Relaxed structures: LaPd2Sb2

One point defect at a time was put into LaPd2Sb2: Sb vacancy (4-fold site); O interstitial. The perfect cell has 30 atoms. Its lattice was held, and the atoms relaxed.

A neutral Sb vacancy (4-fold site) in LaPd2Sb2 (P4/nmm), 30-atom cell, relaxed in r2SCAN:
{"group": "C222", "cell": {"a": 6.643, "b": 19.93, "c": 10.414}, "sites": [["La", "4k", 0.25, 0.25, 0.7546], ["La", "8l", 0.2475, 0.416, 0.2425], ["Pd", "2a", 0, 0, 0], ["Pd", "2b", 0, 0.5, 0], ["Pd", "4g", 0, 0.1679, 0], ["Pd", "4g", 0, 0.3321, 0], ["Pd", "4k", 0.25, 0.25, 0.3869], ["Pd", "8l", 0.2463, 0.4191, 0.6242], ["Sb", "2c", 0, 0.5, 0.5], ["Sb", "4h", 0, 0.159, 0.5], ["Sb", "4h", 0, 0.3352, 0.5], ["Sb", "4k", 0.25, 0.25, 0.1331], ["Sb", "8l", 0.2491, 0.0832, 0.8723]]}

A neutral O interstitial in LaPd2Sb2 (P4/nmm), 30-atom cell, relaxed in r2SCAN:
31
Lattice="-4.6976 -4.6976 0 0 0 -10.4137 4.6976 -9.3953 0" pbc="T T T"
Pd 0.009 -13.983 -10.358
Pd -0.037 -9.324 -10.385
Pd 0.025 -4.608 -10.378
Sb -2.327 -5.087 -9.247
Sb 2.325 -9.232 -9.128
Sb 2.345 -4.777 -8.989
O -2.35 -2.724 -8.117
La 0.137 -11.757 -7.892
La -0.141 -2.369 -7.907
La 0.01 -7.079 -7.826
Pd -2.324 -4.633 -6.571
Pd 2.329 -9.416 -6.489
Pd -2.357 -9.358 -6.415
Sb 0.013 -14.061 -5.247
Sb 0.001 -9.4 -5.158
Sb -2.342 -6.963 -5.247
Sb 2.33 -7.037 -5.205
Sb -0.018 -4.624 -5.172
Sb 2.363 -11.693 -4.987
Pd -0.022 -7.011 -3.952
Pd -0.062 -11.762 -3.871
Pd 0.088 -2.268 -3.863
La 2.348 -4.697 -2.572
La 2.363 -9.356 -2.452
La -2.363 -4.665 -2.468
Sb -0.008 -11.661 -1.283
Sb -0.002 -6.976 -1.344
Sb 0.012 -2.267 -1.268
Pd -2.324 -7.388 -0.123
Pd 2.333 -6.973 -0.031
Pd -2.354 -2.48 -0.012

A neutral O interstitial in LaPd2Sb2 (P4/nmm), 30-atom cell, relaxed in PBEsol:
31
Lattice="-4.6436 -4.6436 0 0 0 -10.3423 4.6436 -9.2873 0" pbc="T T T"
Pd -0.01 -13.775 -10.281
Pd -0.047 -9.187 -10.324
Pd 0.014 -4.525 -10.311
Pd -2.32 -2.467 -10.299
Sb -2.311 -5.029 -9.185
Sb 2.282 -9.185 -9.067
Sb 2.307 -4.76 -8.944
O -2.324 -2.667 -8.024
La 0.088 -11.635 -7.824
La 0.002 -7.006 -7.78
La -0.096 -2.355 -7.845
Pd -2.294 -4.557 -6.552
Pd 2.298 -9.328 -6.461
Pd -2.33 -9.249 -6.395
Sb 0.013 -13.909 -5.213
Sb 2.3 -6.965 -5.182
Sb -2.311 -6.875 -5.216
Sb -0.004 -9.294 -5.124
Sb -0.013 -4.574 -5.133
Sb 2.339 -11.572 -4.958
Pd -0.019 -6.935 -3.908
Pd -0.063 -11.632 -3.842
Pd 0.089 -2.246 -3.816
La -2.321 -9.281 -2.552
La 2.337 -9.235 -2.455
La -2.328 -4.609 -2.453
Sb 0.025 -11.496 -1.284
Sb 0.009 -6.864 -1.326
Sb 0.004 -2.2 -1.246
Pd -2.297 -7.313 -0.128
Pd 2.338 -6.954 -0.044
